Relaxed structures: Cu2InAlS2Se2

Superlattices of Cu2InAlS2Se2 and Cu2InAlS2Te2 were built with (001) interfaces. Each has n planes of Se and then n of Te, and n was varied. Indices refer to the conventional cell of the ordered crystal (P1). Each stands free: its atoms and lattice relaxed, so the two kinds of layer share one in-plane lattice. The two pure crystals are given unstrained, in the same structure.

Cu2InAlS2Se2 (P1), relaxed in r2SCAN (VASP):
8
Lattice="5.5481 0.0013 -0.0001 0.0003 5.5505 -0.0017 -2.7353 -2.7705 5.5365" pbc="T T T"
Cu 5.53 5.542 -0.002
Se 4.263 1.647 1.304
S 1.36 4.23 1.297
In 2.741 0.157 2.767
Cu 0.189 2.934 2.768
Se -1.259 -1.313 4.231
S 1.319 1.59 4.234
Al 0.033 0.233 5.535

Cu2InAlS2TeSe (P1), 1 + 1 superlattice, relaxed in PBEsol (Quantum ESPRESSO):
8
Lattice="0.0126 -5.5946 0.0068 -5.6288 0.0119 -0.0156 2.801 -2.7577 -5.6016" pbc="T T T"
Al 0.302 -5.601 -5.554
Cu 2.739 -8.264 -5.53
Se -1.155 -7.078 -4.284
S 1.483 -4.111 -4.272
Cu 0.073 -3.018 -2.892
In -2.58 -5.444 -2.846
S -1.152 -4.091 -1.309
Te -4.214 -1.471 -1.347

Cu2InAlS2TeSe (P1), 2 + 2 superlattice, relaxed in r2SCAN (VASP):
16
Lattice="0.0003 -5.656 0.0098 -5.6635 -0.0004 -0.0006 -0.0093 0.098 -11.2841" pbc="T T T"
Se -3.999 -4.209 -9.996
S -1.362 -1.267 -10.027
In -5.487 -2.613 -8.565
Cu -2.753 -0.158 -8.594
Te -1.386 -4.28 -7.039
S -4.028 -1.262 -7.02
Al -5.296 -5.601 -5.633
Cu -2.967 -2.774 -5.638
Te -1.165 -1.541 -4.25
S -4.172 -4.179 -4.246
In -2.706 -5.53 -2.703
Cu -5.453 -3.05 -2.688
S -1.22 -4.131 -1.253
Se -4.168 -1.504 -1.277
Cu -5.66 -5.621 0.01
Al -2.589 -2.808 0.003

Cu2InAlS2TeSe (P1), 2 + 2 superlattice, relaxed in PBEsol (Quantum ESPRESSO):
16
Lattice="0.0007 -5.6079 0.0072 -5.6185 0 -0.0034 -0.0148 0.0922 -11.2185" pbc="T T T"
Cu -5.627 -5.486 -11.213
S -1.346 -1.24 -9.969
Se -3.979 -4.212 -9.939
Cu -2.739 -0.172 -8.564
In -5.446 -2.597 -8.514
Te -1.408 -4.243 -6.995
S -3.976 -1.25 -6.993
Al -5.253 -5.544 -5.605
Cu -2.988 -2.74 -5.608
S -4.138 -4.112 -4.212
Te -1.156 -1.556 -4.236
In -2.673 -5.482 -2.697
Cu -5.396 -3.031 -2.659
Se -4.16 -1.482 -1.275
S -1.179 -4.105 -1.248
Al -2.567 -2.786 0.001

Cu2InAlS2TeSe (P1), 3 + 3 superlattice, relaxed in r2SCAN (VASP):
24
Lattice="0.0026 -5.6494 0.011 -5.6694 0.002 -0.0074 2.8018 -2.6753 -16.9095" pbc="T T T"
Se -1.184 -6.98 -15.672
S 1.459 -4.043 -15.726
In -2.686 -5.386 -14.255
Cu 0.093 -2.92 -14.285
Te 1.428 -7.043 -12.699
S -1.217 -4.023 -12.736
Cu -0.181 -5.511 -11.331
Al -2.475 -2.732 -11.334
S -1.363 -6.938 -9.946
Te 1.632 -4.307 -9.932
Cu -2.717 -5.898 -8.395
In 0.162 -2.562 -8.39
Te -1.406 -4.274 -6.888
S -4.047 -1.271 -6.811
Al 0.293 -5.635 -5.46
Cu -2.923 -2.746 -5.46
S -4.189 -4.187 -4.163
Se -1.155 -1.476 -4.212
Cu 0.15 -2.95 -2.755
In -2.646 -5.577 -2.75
S -1.21 -4.114 -1.322
Se -4.157 -1.493 -1.333
Cu -5.655 -5.599 -0.057
Al -2.594 -2.817 -0.057

Cu2InAlS2TeSe (P1), 3 + 3 superlattice, relaxed in PBEsol (Quantum ESPRESSO):
24
Lattice="0.0042 -5.6015 0.0079 -5.6234 0.0035 -0.0082 2.7773 -2.6624 -16.819" pbc="T T T"
Se -1.185 -6.961 -15.585
S 1.454 -3.993 -15.642
In -2.671 -5.351 -14.176
Cu 0.08 -2.915 -14.227
S -1.185 -3.999 -12.682
Te 1.389 -6.993 -12.623
Cu -0.216 -5.468 -11.273
Al -2.448 -2.712 -11.273
S -1.348 -6.857 -9.883
Te 1.614 -4.299 -9.888
Cu -2.705 -5.881 -8.356
In 0.18 -2.534 -8.348
Te -1.411 -4.235 -6.869
S -3.981 -1.266 -6.768
Al 0.296 -5.574 -5.437
Cu -2.892 -2.711 -5.418
Se -1.143 -1.491 -4.193
S -4.142 -4.117 -4.136
In -2.618 -5.532 -2.74
Cu 0.152 -2.927 -2.74
S -1.172 -4.086 -1.318
Se -4.155 -1.473 -1.327
Cu -5.607 -5.551 -0.061
Al -2.574 -2.793 -0.057

Cu2InAlS2Te2 (P1), relaxed in PBEsol (Quantum ESPRESSO):
8
Lattice="5.703 -0.0003 0.02 -0.0013 5.7271 0.0045 -2.791 -2.8517 5.7059" pbc="T T T"
Cu 5.674 5.564 0.027
Te 4.446 1.683 1.371
S 1.364 4.383 1.359
In 2.689 0.174 2.873
Cu 0.354 3.024 2.857
Te -1.292 -1.402 4.345
S 1.378 1.697 4.382
Al 0.035 0.396 5.717
